Crystal record: MgZnCd5O7 (Cm)

MgZnCd5O7 was modelled from MgZn6O7 (Imm2; itself made from ZnO by substitution) by replacing 83.3% of the Zn by Cd in an ordered pattern.

Method
The geometry is from r2SCAN (our DFT code, 500 eV cutoff) under symmetry constraints. Single-point runs followed with the hybrid HSE06 (VASP). Values from PBEsol (our DFT code) follow a separate relaxation.

Computing times, on virtual CPUs of a shared AMD EPYC server
Method | k-points | One run
r2SCAN (our DFT code) | 7×7×7 | 3.9 min on 2 CPUs
PBEsol (our DFT code) | 7×7×7 | 3.4 min on 1 CPU
r2SCAN+D4 (our DFT code) | 7×7×7 | 2.2 min on 2 CPUs
HSE06 (VASP) | 4×4×4 | not given
One run is the wall time to compute the 14-atom cell from scratch, at fixed geometry with those k-points, plus any analysis of its bands, orbitals and charges, which differs between methods.

Structure
Monoclinic, Cm (No. 8), with a = 24.955 Å, b = 3.440 Å, c = 4.940 Å, β = 101.4°
O 2a (0.5018, 0, 0.212), 2a (0.0661, 0, 0.837), 2a (0.6479, 0, 0.416), 2a (0.2125, 0, 0.919), 2a (0.7795, 0, 0.551), 2a (0.3572, 0, 0.125), 2a (0.9350, 0, 0.710)
Mg 2a (0.0008, 0, 0.004)
Cd 2a (0.5710, 0, 0.568), 2a (0.1435, 0, 0.137), 2a (0.2810, 0, 0.277), 2a (0.8571, 0, 0.850), 2a (0.4330, 0, 0.432)
Zn 2a (0.7135, 0, 0.712)

Stability
At 0 K, r2SCAN finds no imaginary vibration at the zone centre. Its r2SCAN energy of mixing from MgZn6O7 and MgCd6O7 in the Imm2 structure is +4 meV/atom.

Properties
Method | Band gap (eV) | Formation energy (eV/atom) | Volume per atom (Å³) | Bulk modulus (GPa)
r2SCAN | 0.45 | −1.457 | 14.85 | n/a
HSE06 | 1.45 | n/a | n/a | n/a
PBEsol | 0.00 | −1.293 | 14.73 | 111

In r2SCAN the valence edge is mainly O p; the conduction edge is mainly Cd s and O s.